Computed properties of Cu2In3Si2 (C2/m)

This crystal was modelled from Cu2In3Sn2 (C2/m; itself made from In by substitution) by replacing Sn by Si.

How was it computed?
We optimised the atoms and lattice with plane-wave r2SCAN, keeping the symmetry. For comparison we relaxed it with PBEsol and the machine-learned potential PET-MAD-S 1.6.

Computing times, on virtual CPUs of a shared AMD EPYC server
Method | k-points | One run
r2SCAN | 11×11×5 | 2.3 min on 1 CPU
PBEsol | 11×11×5 | 86 s on 1 CPU
HSE06 | 9×9×4 | 75 s on 6 CPUs
HSE12 | 9×9×4 | 74 s on 6 CPUs
PET-MAD-S 1.6 | n/a | under 1 s on 1 CPU
One run is the wall time to compute the 7-atom cell from scratch, at fixed geometry with those k-points, plus any analysis of its bands, orbitals and charges, which differs between methods.

A machine-learned potential finds that this structure, once disturbed, distorts and gains at least 82 meV per atom. The density of states is a broadened average over interpolated bands, and can be 20% or more from the value at the Fermi level itself.

Where are the atoms?
The crystal is monoclinic, C2/m (No. 12), with a = 13.412 Å, b = 2.871 Å, c = 6.879 Å, β = 93.5°. Its sites are Cu 4i (0.1054, 0, 0.285); In 2b (0, 1/2, 0), 4i (0.3865, 0, 0.376); Si 4i (0.7283, 0, 0.149).

What does the calculation predict?
Formation energy (eV/atom): r2SCAN gives 0.245, PBEsol gives 0.194, PET-MAD-S 1.6 gives 0.243
Volume per atom (Å³): r2SCAN gives 18.88, PBEsol gives 18.30, PET-MAD-S 1.6 gives 18.71
Density of states at E_F (states/eV per atom): r2SCAN gives 0.32, PBEsol gives 0.35

It has no band gap in r2SCAN, and the states at the Fermi level are mainly In p and Si p. It has none in HSE06 or HSE12 either. With 15×15×7 k-points in place of 11×11×5, r2SCAN gives a density of states at E_F of 0.38 states/eV per atom.

What is known of its stability?
At 0 K, PBEsol finds it unstable, with imaginary vibration at the zone centre (down to 53i cm⁻¹). In r2SCAN it is unstable against its elements.